Trigonal HfZr2CN2 from first principles

This crystal was modelled from HfNb2CN2 (P-3m1; itself made from NbN by substitution) by replacing Nb by Zr.

VASP relaxed the cell in PBEsol, with PBE PAW potentials (C, N, Zr_sv, Hf_pv), a 520 eV cutoff, Gaussian smearing of 0.1 eV. A copy was also relaxed with the machine-learned potential MACE-MPA-0.

Computing times, on virtual CPUs of a shared server
Method | k-points | One run
PBEsol (VASP) | 13×13×5 | 2 min on 1 CPU
MACE-MPA-0 | n/a | under 1 s on 1 CPU
One run is the wall time to compute the 6-atom cell from scratch, at fixed geometry with those k-points, plus any analysis of its bands, orbitals and charges, which differs between methods.

The density of states is a broadened average over interpolated bands, and can be 20% or more from the value at the Fermi level itself. The formation energy's elemental references include diamond-cubic C.

data_HfZr2CN2
_symmetry_space_group_name_H-M 'P-3m1'
_symmetry_Int_Tables_number 164
_cell_length_a 3.239
_cell_length_b 3.239
_cell_length_c 7.919
_cell_angle_alpha 90
_cell_angle_beta 90
_cell_angle_gamma 120
loop_
_atom_site_label
_atom_site_fract_x
_atom_site_fract_y
_atom_site_fract_z
C1 0 0 0
N1 0.6667 0.3333 0.3449
Zr1 0.3333 0.6667 0.1648
Hf1 0 0 0.5

Method | Formation energy (eV/atom) | Volume per atom (Å³) | Bulk modulus (GPa) | Density of states at E_F (states/eV per atom)
PBEsol | −1.667 | 11.99 | n/a | 0.28
MACE-MPA-0 | −1.527 | 12.29 | 260 | n/a

It has no band gap in PBEsol, and the states at the Fermi level are mainly Zr d and Hf d.

At 0 K, MACE-MPA-0 finds no imaginary vibration in a supercell of 24 atoms.